Crystal record: CaMg5ZnCu (C2/m)

CaMg5ZnCu was built from CaMg5Cu2 (Immm) by replacing 50% of the Cu by Zn in an ordered pattern, then rearranging the Zn and Cu atoms into a pattern of space group C2/m.

Method
Structure relaxed by r2SCAN in our DFT code. Relaxed separately: the machine-learned potential MACE-MPA-0.

Computing times, on virtual CPUs of a shared AMD EPYC server
Method | k-points | One run
r2SCAN (our DFT code) | 5×5×5 | 90 s on 2 CPUs
r2SCAN (VASP) | 5×5×5 | not given
r2SCAN (our DFT code, second run) | 5×5×5 | 1.7 min on 1 CPU
HSE06 (our DFT code) | 5×5×5 | 87 s on 12 CPUs
HSE12s (our DFT code) | 5×5×5 | 95 s on 12 CPUs
MACE-MPA-0 | n/a | under 1 s on 1 CPU
One run is the wall time to compute the 16-atom cell from scratch, at fixed geometry with those k-points, plus any analysis of its bands, orbitals and charges, which differs between methods.

The density of states is a broadened average over interpolated bands, and can be 20% or more from the value at the Fermi level itself. The k-mesh alone can make changes of about 3% in the density of states, so its trend here is hardly resolved.

Properties
Property | r2SCAN | MACE-MPA-0
Formation energy (eV/atom) | −0.074 | −0.085
Volume per atom (Å³) | 22.06 | 22.63
Bulk modulus (GPa) | n/a | 35
Density of states within 0.4 eV of E_F (states/eV per atom) | 0.43 | n/a

It has no band gap in r2SCAN. It has none in HSE06 or HSE12s either.

Stability
At 0 K, MACE-MPA-0 finds no imaginary vibration in a supercell of 64 atoms.

Structure
The crystal is monoclinic, C2/m (No. 12), with a = 9.265 Å, b = 10.478 Å, c = 8.085 Å, β = 115.9°. Its sites are Mg 2c (0, 0, 1/2), 2a (0, 0, 0), 8j (0.187, 0.1563, 0.340), 8j (0.307, 0.3448, 0.150); Ca 4i (0.503, 0, 0.247); Zn 4h (0, 0.2662, 1/2); Cu 4g (0, 0.2583, 0).